Relaxed structures: NpSb2

Films of NpSb2 with (110) faces were cut to different thicknesses. Each has the bulk's composition, and bare surfaces. The in-plane lattice was held at the bulk's, and all atoms relaxed.

NpSb2 (Cmce), spin-polarized, relaxed in PBEsol:
{"group": "Cmce", "cell": {"a": 6.092, "b": 6.041, "c": 16.802}, "sites": [["Np", "8f", 0, 0.1405, 0.3934], ["Sb", "8e", 0.25, 0.1188, 0.75], ["Sb", "8f", 0, 0.1415, 0.0712]]}

The (110) surface of NpSb2 (Cmce), 4.3 Å film, spin-polarized, relaxed in PBEsol:
12
Lattice="16.8022 0 0 0 4.2897 0 0 0 16.1638" pbc="T T F"
Sb 8.864 2.108 6.705
Sb 0.469 4.253 6.706
Sb 4.347 2.108 7.108
Sb 12.75 4.253 7.098
Np 15.169 2.108 7.603
Np 6.766 4.253 7.61
Np 1.633 2.109 8.561
Np 10.036 4.253 8.554
Sb 12.455 2.109 9.056
Sb 4.052 4.253 9.065
Sb 7.938 2.109 9.459
Sb 16.334 4.253 9.457

The (110) surface of NpSb2 (Cmce), 8.6 Å film, spin-polarized, relaxed in PBEsol:
24
Lattice="16.8022 0 0 0 4.2897 0 0 0 20.4532" pbc="T T F"
Sb 4.311 2.09 7.015
Sb 9.038 2.09 7.001
Sb 0.637 4.235 7.001
Sb 12.712 4.235 7.015
Np 15.136 2.09 7.238
Np 6.734 4.235 7.238
Np 1.761 2.09 8.977
Np 10.162 4.235 8.977
Sb 12.617 2.09 9.098
Sb 4.216 4.235 9.098
Sb 7.217 2.09 9.302
Sb 15.618 4.235 9.302
Sb 9.585 2.09 11.151
Sb 1.184 4.235 11.151
Sb 4.185 2.09 11.355
Sb 12.586 4.235 11.355
Np 15.041 2.09 11.476
Np 6.64 4.235 11.476
Np 1.667 2.09 13.215
Np 10.068 4.235 13.215
Sb 12.491 2.09 13.438
Sb 4.09 4.235 13.438
Sb 7.764 2.09 13.452
Sb 16.165 4.235 13.452
